Relaxed structures: SrSnS2

One point defect at a time was put into SrSnS2: S vacancy (next to 5 Sn and 1 Sr); Sn vacancy. The perfect cell has 32 atoms. Its lattice was held, and the atoms relaxed.

SrSnS2 (Pmn21), relaxed in HSE06 (our DFT code):
{"group": "Pmn2_1", "cell": {"a": 4.168, "b": 11.921, "c": 4.279}, "sites": [["S", "2a", 0, 0.1262, 0.9906], ["S", "2a", 0, 0.6217, 0.0829], ["Sn", "2a", 0, 0.3746, 0.9934], ["Sr", "2a", 0, 0.8706, 0.994]]}

SrSnS2 (Pmn21), relaxed in r2SCAN (our DFT code):
{"group": "Pmn2_1", "cell": {"a": 4.173, "b": 11.918, "c": 4.289}, "sites": [["S", "2a", 0, 0.1255, 0.9857], ["S", "2a", 0, 0.6206, 0.0893], ["Sn", "2a", 0, 0.3749, 0.9968], ["Sr", "2a", 0, 0.8701, 0.9891]]}

SrSnS2 (Pmn21), relaxed in N12 (VASP):
{"group": "Pmn2_1", "cell": {"a": 4.139, "b": 11.823, "c": 4.231}, "sites": [["S", "2a", 0, 0.1258, 0.9953], ["S", "2a", 0, 0.623, 0.0762], ["Sn", "2a", 0, 0.3742, 0.9912], ["Sr", "2a", 0, 0.871, 0.9982]]}

A neutral S vacancy (next to 5 Sn and 1 Sr) in SrSnS2 (Pmn21), 32-atom cell, relaxed in HSE06 (our DFT code):
31
Lattice="0 0 8.5579 8.3351 0 4.279 0 11.9209 0" pbc="T T T"
Sn 0 7.147 0.101
Sn 2.022 4.56 2.025
S 2.078 1.528 2.069
Sr 2.061 10.394 2.073
S 2.077 7.361 2.47
Sr 0 1.566 4.229
Sr 4.16 1.559 4.23
S 0 10.406 4.218
S 4.156 10.391 4.219
Sn 0 7.432 4.258
Sn 4.175 7.459 4.273
S 4.154 4.536 4.719
S 0 4.563 4.684
S 6.257 1.528 6.348
Sn 6.313 4.56 6.304
S 2.087 1.477 6.353
Sr 2.063 10.37 6.398
Sr 6.274 10.394 6.351
Sn 2.056 4.525 6.472
S 6.258 7.361 6.749
S 2.078 7.337 6.838
Sr 0 1.545 8.485
Sr 4.175 1.559 8.509
S 4.179 10.391 8.498
S 0 10.548 8.509
Sn 4.16 7.459 8.552
S 4.181 4.536 8.998
S 6.248 1.477 10.632
Sr 6.272 10.37 10.677
Sn 6.279 4.525 10.751
S 6.257 7.337 11.117

A neutral S vacancy (next to 5 Sn and 1 Sr) in SrSnS2 (Pmn21), 32-atom cell, relaxed in PBEsol (our DFT code):
31
Lattice="0 0 8.3463 8.2831 0 4.1731 0 11.7826 0" pbc="T T T"
Sn 0 7.024 0.106
S 2.066 1.509 2.074
Sn 1.999 4.496 2.087
Sr 2.05 10.268 2.063
S 2.061 7.288 2.295
Sr 0 1.524 4.167
Sr 4.138 1.53 4.168
Sn 0 7.352 4.219
Sn 4.146 7.353 4.205
S 0 10.27 4.169
S 4.126 10.275 4.168
S 0 4.482 4.383
S 4.132 4.473 4.43
S 2.075 1.485 6.244
S 6.217 1.509 6.247
Sr 6.233 10.268 6.236
Sn 2.081 4.475 6.283
Sn 6.284 4.496 6.26
Sr 2.054 10.257 6.286
S 2.072 7.273 6.502
S 6.222 7.288 6.469
Sr 4.145 1.53 8.341
Sr 0 1.58 8.33
S 4.157 10.275 8.341
S 0 10.447 8.344
Sn 4.137 7.353 8.378
S 4.151 4.473 8.603
S 6.209 1.485 10.417
Sn 6.202 4.475 10.457
Sr 6.229 10.257 10.459
S 6.211 7.273 10.675

A neutral S vacancy (next to 5 Sn and 1 Sr) in SrSnS2 (Pmn21), 32-atom cell, relaxed in r2SCAN (our DFT code):
31
Lattice="0 0 8.5781 8.3469 0 4.289 0 11.9182 0" pbc="T T T"
Sn 0 7.155 0.114
Sn 2.022 4.557 2.019
S 2.082 1.521 2.051
Sr 2.065 10.384 2.057
S 2.084 7.354 2.516
Sr 0 1.572 4.215
Sr 4.165 1.566 4.217
S 0 10.411 4.207
S 4.161 10.4 4.208
Sn 0 7.438 4.289
Sn 4.173 7.462 4.3
S 0 4.564 4.733
S 4.139 4.542 4.767
S 2.09 1.469 6.344
S 6.265 1.521 6.34
Sn 6.325 4.557 6.308
Sr 6.282 10.384 6.346
Sr 2.067 10.36 6.393
Sn 2.047 4.511 6.51
S 6.263 7.354 6.805
S 2.078 7.33 6.888
Sr 0 1.564 8.484
Sr 4.182 1.566 8.506
S 4.186 10.4 8.497
S 0 10.55 8.508
Sn 4.174 7.462 8.589
S 4.208 4.542 9.056
S 6.257 1.469 10.633
Sr 6.28 10.36 10.682
Sn 6.3 4.511 10.799
S 6.268 7.33 11.177

A neutral S vacancy (next to 5 Sn and 1 Sr) in SrSnS2 (Pmn21), 32-atom cell, relaxed in N12 (VASP):
31
Lattice="0 0 8.4615 8.2779 0 4.2307 0 11.8235 0" pbc="T T T"
Sn 0 7.094 0.05
Sn 2.006 4.491 1.944
S 2.063 1.529 2.057
Sr 2.051 10.313 2.074
S 2.07 7.311 2.424
Sr 4.13 1.548 4.196
Sr 0 1.566 4.199
Sn 0 7.349 4.193
Sn 4.146 7.384 4.224
S 0 10.35 4.19
S 4.131 10.326 4.193
S 0 4.523 4.632
S 4.144 4.491 4.634
Sn 6.272 4.491 6.175
S 2.072 1.466 6.301
S 6.215 1.529 6.288
Sr 2.051 10.283 6.337
Sr 6.227 10.313 6.305
Sn 2.016 4.483 6.429
S 2.061 7.292 6.733
S 6.208 7.311 6.655
Sr 0 1.516 8.399
Sr 4.148 1.548 8.427
S 4.147 10.326 8.424
S 0 10.449 8.436
Sn 4.132 7.384 8.455
S 4.134 4.491 8.865
S 6.206 1.466 10.532
Sr 6.227 10.283 10.568
Sn 6.262 4.483 10.66
S 6.217 7.292 10.964

A neutral S vacancy (next to 5 Sn and 1 Sr) in SrSnS2 (Pmn21), 32-atom cell, relaxed in WC (SIESTA) (doubtful):
31
Lattice="0 0 8.3413 8.3313 0 4.1706 0 11.845 0" pbc="T T T"
Sr 0 1.586 0.057
Sn 0 7.052 0.097
S 0 10.508 0.057
S 2.081 1.505 2.14
Sn 2.029 4.503 2.111
S 2.074 7.33 2.087
Sr 2.062 10.319 2.119
Sr 0 1.529 4.226
Sr 4.162 1.531 4.226
Sn 4.161 7.39 4.238
S 0 10.33 4.233
S 4.148 10.334 4.232
S 0 4.492 4.286
S 4.151 4.483 4.294
Sn 0 7.389 4.255
S 2.083 1.513 6.31
S 6.25 1.505 6.31
Sn 2.09 4.499 6.308
Sn 6.302 4.503 6.282
S 2.09 7.339 6.272
S 6.257 7.33 6.258
Sr 2.065 10.32 6.34
Sr 6.269 10.319 6.289
Sr 4.17 1.531 8.397
Sn 4.17 7.39 8.409
S 4.183 10.334 8.402
S 4.18 4.483 8.464
S 6.242 7.339 10.443
S 6.248 1.513 10.481
Sn 6.241 4.499 10.479
Sr 6.266 10.32 10.511

A neutral Sn vacancy in SrSnS2 (Pmn21), 32-atom cell, relaxed in HSE06 (our DFT code):
31
Lattice="0 0 8.5579 8.3351 0 4.279 0 11.9209 0" pbc="T T T"
Sr 0 1.54 0.02
Sn 0 7.7 0.034
S 0 10.274 0.012
S 0 4.479 0.321
S 1.846 7.454 1.749
S 2.073 1.547 2.138
Sn 2.016 4.437 2.122
Sr 2.091 10.393 2.238
Sr 0 1.55 4.312
Sr 4.179 1.559 4.302
Sn 4.548 7.351 4.318
S 4.244 10.456 4.292
S 0 10.555 4.289
S 0 4.449 4.725
S 4.272 4.513 4.71
S 6.489 7.454 6.028
Sr 2.088 10.359 6.343
S 2.086 1.502 6.443
S 6.262 1.547 6.416
Sn 2 4.399 6.412
Sn 6.319 4.437 6.401
Sr 6.244 10.393 6.517
S 1.84 7.41 6.877
Sr 4.156 1.559 8.581
Sn 3.787 7.351 8.597
S 4.091 10.456 8.571
S 4.063 4.513 8.989
Sr 6.247 10.359 10.622
S 6.249 1.502 10.722
Sn 6.335 4.399 10.691
S 6.495 7.41 11.156

A neutral Sn vacancy in SrSnS2 (Pmn21), 32-atom cell, relaxed in PBEsol (our DFT code):
31
Lattice="0 0 8.3463 8.2831 0 4.1731 0 11.7826 0" pbc="T T T"
Sr 0 1.531 0.029
S 0 10.114 0.028
Sn 0 7.381 0.055
S 0 4.526 0.264
S 1.965 7.323 1.803
S 2.065 1.525 2.1
Sn 2.04 4.457 2.16
Sr 2.054 10.253 2.175
Sr 0 1.548 4.211
Sr 4.146 1.521 4.205
Sn 4.356 7.333 4.224
S 4.205 10.289 4.201
S 0 10.431 4.198
S 0 4.483 4.425
S 4.165 4.465 4.464
S 6.318 7.323 5.976
Sn 2.022 4.424 6.242
Sr 2.051 10.224 6.225
S 2.072 1.483 6.297
S 6.219 1.525 6.273
Sn 6.243 4.457 6.333
Sr 6.23 10.253 6.348
S 1.961 7.287 6.642
Sr 4.137 1.521 8.379
Sn 3.927 7.333 8.397
S 4.078 10.289 8.375
S 4.118 4.465 8.637
Sn 6.261 4.424 10.416
Sr 6.232 10.224 10.399
S 6.211 1.483 10.47
S 6.322 7.287 10.815

A neutral Sn vacancy in SrSnS2 (Pmn21), 32-atom cell, relaxed in r2SCAN (our DFT code):
31
Lattice="0 0 8.5781 8.3469 0 4.289 0 11.9182 0" pbc="T T T"
Sr 0 1.569 0.001
Sn 0 7.596 0.043
S 0 10.23 0.003
S 0 4.562 0.374
S 1.878 7.446 1.77
S 2.073 1.548 2.128
Sn 2.037 4.479 2.165
Sr 2.084 10.396 2.224
Sr 0 1.555 4.31
Sr 4.183 1.558 4.298
Sn 4.526 7.377 4.326
S 4.248 10.435 4.29
S 0 10.542 4.285
S 0 4.48 4.74
S 4.239 4.518 4.755
S 6.469 7.446 6.06
S 2.09 1.474 6.443
S 6.274 1.548 6.417
Sn 2.016 4.415 6.426
Sr 2.079 10.341 6.352
Sn 6.309 4.479 6.454
Sr 6.263 10.396 6.513
S 1.864 7.38 6.883
Sr 4.164 1.558 8.587
Sn 3.821 7.377 8.615
S 4.099 10.435 8.579
S 4.107 4.518 9.044
Sr 6.268 10.341 10.641
S 6.257 1.474 10.732
Sn 6.331 4.415 10.715
S 6.483 7.38 11.172

A neutral Sn vacancy in SrSnS2 (Pmn21), 32-atom cell, relaxed in N12 (VASP):
31
Lattice="0 0 8.4615 8.2779 0 4.2307 0 11.8235 0" pbc="T T T"
Sr 0 1.535 0.018
Sn 0 7.633 0.043
S 0 10.194 0.014
S 0 4.444 0.308
S 1.845 7.4 1.748
S 2.06 1.535 2.115
Sn 2.005 4.403 2.103
Sr 2.077 10.316 2.212
S 4.209 10.378 4.246
S 0 10.463 4.241
Sr 0 1.527 4.267
Sr 4.15 1.548 4.254
Sn 4.507 7.292 4.276
S 0 4.407 4.645
S 4.235 4.471 4.64
S 6.433 7.4 5.978
S 6.218 1.535 6.346
Sn 1.982 4.367 6.333
Sn 6.273 4.403 6.333
Sr 2.073 10.269 6.275
S 2.071 1.475 6.371
Sr 6.201 10.316 6.443
S 1.837 7.349 6.797
Sr 4.128 1.548 8.484
Sn 3.771 7.292 8.507
S 4.069 10.378 8.477
S 4.043 4.471 8.87
Sr 6.205 10.269 10.506
S 6.206 1.475 10.602
Sn 6.296 4.367 10.564
S 6.441 7.349 11.028

A neutral Sn vacancy in SrSnS2 (Pmn21), 32-atom cell, relaxed in WC (SIESTA) (doubtful):
31
Lattice="0 0 8.3413 8.3313 0 4.1706 0 11.845 0" pbc="T T T"
Sr 0 1.526 0.051
Sn 0 7.386 0.062
S 0 10.2 0.05
S 0 4.541 0.154
S 2.028 7.353 1.849
S 2.082 1.519 2.123
Sn 2.056 4.473 2.186
Sr 2.06 10.3 2.191
Sr 4.168 1.521 4.223
Sr 0 1.558 4.225
Sn 4.309 7.378 4.23
S 4.22 10.339 4.221
S 0 10.496 4.22
S 0 4.509 4.308
S 4.17 4.487 4.329
S 6.303 7.353 6.02
Sn 2.045 4.463 6.249
Sr 2.059 10.289 6.25
S 2.085 1.502 6.318
S 6.25 1.519 6.293
Sn 6.276 4.473 6.356
Sr 6.271 10.3 6.362
S 2.027 7.339 6.609
Sr 4.163 1.521 8.393
Sn 4.022 7.378 8.4
S 4.112 10.339 8.392
S 4.161 4.487 8.499
Sn 6.286 4.463 10.42
Sr 6.272 10.289 10.421
S 6.247 1.502 10.488
S 6.304 7.339 10.779
